Relaxed structures: MgTiIrRh

One point defect at a time was put into MgTiIrRh: Ir-on-Mg antisite; Ir vacancy; Mg-on-Ir antisite. The perfect cell has 32 atoms. Its lattice was held, and the atoms relaxed.

A neutral Ir-on-Mg antisite in MgTiIrRh (F-43m), 32-atom cell, relaxed in r2SCAN:
{"group": "F-43m", "cell": {"a": 12.298}, "sites": [["Ir", "4a", 0, 0, 0], ["Ir", "16e", 0.1244, 0.1244, 0.3756], ["Ir", "16e", 0.1262, 0.1262, 0.8738], ["Mg", "4b", 0, 0, 0.5], ["Mg", "24g", 0.0003, 0.25, 0.75], ["Rh", "16e", 0.1252, 0.1252, 0.6252], ["Rh", "16e", 0.1279, 0.1279, 0.1279], ["Ti", "4c", 0.25, 0.25, 0.25], ["Ti", "4d", 0.25, 0.25, 0.75], ["Ti", "24f", 0, 0, 0.2445]]}

A neutral Ir-on-Mg antisite in MgTiIrRh (F-43m), 32-atom cell, relaxed in PBEsol:
{"group": "F-43m", "cell": {"a": 12.244}, "sites": [["Ir", "4a", 0, 0, 0], ["Ir", "16e", 0.1245, 0.1245, 0.3755], ["Ir", "16e", 0.1261, 0.1261, 0.8739], ["Mg", "4b", 0, 0, 0.5], ["Mg", "24g", 0.0003, 0.25, 0.75], ["Rh", "16e", 0.1252, 0.1252, 0.6252], ["Rh", "16e", 0.1277, 0.1277, 0.1277], ["Ti", "4c", 0.25, 0.25, 0.25], ["Ti", "4d", 0.25, 0.25, 0.75], ["Ti", "24f", 0, 0, 0.2444]]}

A neutral Ir vacancy in MgTiIrRh (F-43m), 32-atom cell, relaxed in r2SCAN:
{"group": "F-43m", "cell": {"a": 12.298}, "sites": [["Ir", "4b", 0, 0, 0.5], ["Ir", "24g", 0.0008, 0.25, 0.25], ["Mg", "16e", 0.12, 0.12, 0.12], ["Mg", "16e", 0.125, 0.125, 0.625], ["Rh", "4c", 0.25, 0.25, 0.25], ["Rh", "4d", 0.25, 0.25, 0.75], ["Rh", "24f", 0, 0, 0.2513], ["Ti", "16e", 0.1252, 0.1252, 0.8748], ["Ti", "16e", 0.1253, 0.1253, 0.3747]]}

A neutral Ir vacancy in MgTiIrRh (F-43m), 32-atom cell, relaxed in PBEsol:
{"group": "F-43m", "cell": {"a": 12.244}, "sites": [["Ir", "4b", 0, 0, 0.5], ["Ir", "24g", 0.001, 0.25, 0.25], ["Mg", "16e", 0.1189, 0.1189, 0.1189], ["Mg", "16e", 0.125, 0.125, 0.625], ["Rh", "4c", 0.25, 0.25, 0.25], ["Rh", "4d", 0.25, 0.25, 0.75], ["Rh", "24f", 0, 0, 0.2519], ["Ti", "16e", 0.1255, 0.1255, 0.8745], ["Ti", "16e", 0.1255, 0.1255, 0.3745]]}

A neutral Mg-on-Ir antisite in MgTiIrRh (F-43m), 32-atom cell, relaxed in r2SCAN:
{"group": "F-43m", "cell": {"a": 12.298}, "sites": [["Ir", "4b", 0, 0, 0.5], ["Ir", "24g", 0.0002, 0.25, 0.25], ["Mg", "4a", 0, 0, 0], ["Mg", "16e", 0.1237, 0.1237, 0.6237], ["Mg", "16e", 0.1268, 0.1268, 0.1268], ["Rh", "4c", 0.25, 0.25, 0.25], ["Rh", "4d", 0.25, 0.25, 0.75], ["Rh", "24f", 0, 0, 0.2478], ["Ti", "16e", 0.1241, 0.1241, 0.3759], ["Ti", "16e", 0.129, 0.129, 0.871]]}

A neutral Mg-on-Ir antisite in MgTiIrRh (F-43m), 32-atom cell, relaxed in PBEsol:
{"group": "F-43m", "cell": {"a": 12.244}, "sites": [["Ir", "4b", 0, 0, 0.5], ["Ir", "24g", 0.0002, 0.25, 0.25], ["Mg", "4a", 0, 0, 0], ["Mg", "16e", 0.1237, 0.1237, 0.6237], ["Mg", "16e", 0.1266, 0.1266, 0.1266], ["Rh", "4c", 0.25, 0.25, 0.25], ["Rh", "4d", 0.25, 0.25, 0.75], ["Rh", "24f", 0, 0, 0.2482], ["Ti", "16e", 0.1242, 0.1242, 0.3758], ["Ti", "16e", 0.1291, 0.1291, 0.8709]]}
